Computed properties of GdInS2 (R-3m)

This crystal was modelled from GdTlS2 (R-3m) by replacing Tl by In.

How was it computed?
VASP relaxed the cell in PBEsol, with PBE PAW potentials (S, In_d, Gd), a 500 eV cutoff, Gaussian smearing of 0.02 eV. That geometry also served for PBEsol+SOC (VASP). A copy was also relaxed with the hybrid HSE06 (VASP).

Computing times, on virtual CPUs of a shared Intel Xeon server
Method | k-points | One run
PBEsol (VASP) | 8×8×8 | 5.8 min on 6 CPUs
PBEsol+SOC (VASP) | 8×8×8 | 12 min on 12 CPUs
r2SCAN (VASP) | 8×8×8 | 9.2 min on 8 CPUs
MS-B86bl (VASP) | 8×8×8 | 10 min on 16 CPUs
HSE06 (VASP) | 4×4×4 | 11 min on 16 CPUs
One run is the wall time to compute the 4-atom cell from scratch, at fixed geometry with those k-points, plus any analysis of its bands, orbitals and charges, which differs between methods. Semilocal runs correct the energies, forces and stresses of HSE06 (VASP) for a coarse k-mesh, and a single run's time leaves them out.

The formation energy's elemental references include the S8 molecule. PBEsol: Without U the 4f levels lie too near the Fermi level. HSE06: An open 4f shell can settle in one of several states. PBEsol+SOC: Without U the 4f levels lie too near the Fermi level; the spins' axis needn't be the easy one; such a functional's orbital moments tend to be too small, by 30 to 50% in metallic Fe and Co and several times over in CoO; the orbital moments and any gap depend on which of an open shell's states the run finds, which needn't be the lowest. The HSE06 k-mesh is coarse, which can put its gap about 0.05 eV off. The spins were started parallel, and another order may lie lower.

Where are the atoms?
The crystal is trigonal, R-3m (No. 166, hexagonal axes), with a = 3.961 Å, c = 22.073 Å. Its sites are S 6c (0, 0, 0.2356); Gd 3b (0, 0, 1/2); In 3a (0, 0, 0).

What is known of its stability?
At 0 K, r2SCAN in the program VASP finds no imaginary vibration at the zone centre.

What does the calculation predict?
Property | PBEsol | HSE06 | PBEsol+SOC
Band gap (eV) | 0.33 | 1.62 | 0.20
Formation energy (eV/atom) | −1.413 | −1.499 | n/a
Spin moment per atom (μB) | 1.75 | 1.75 | 1.74
Volume per atom (Å³) | 24.99 | 26.44 | n/a

In PBEsol the valence edge is mainly S p and In s; the conduction edge is mainly Gd f.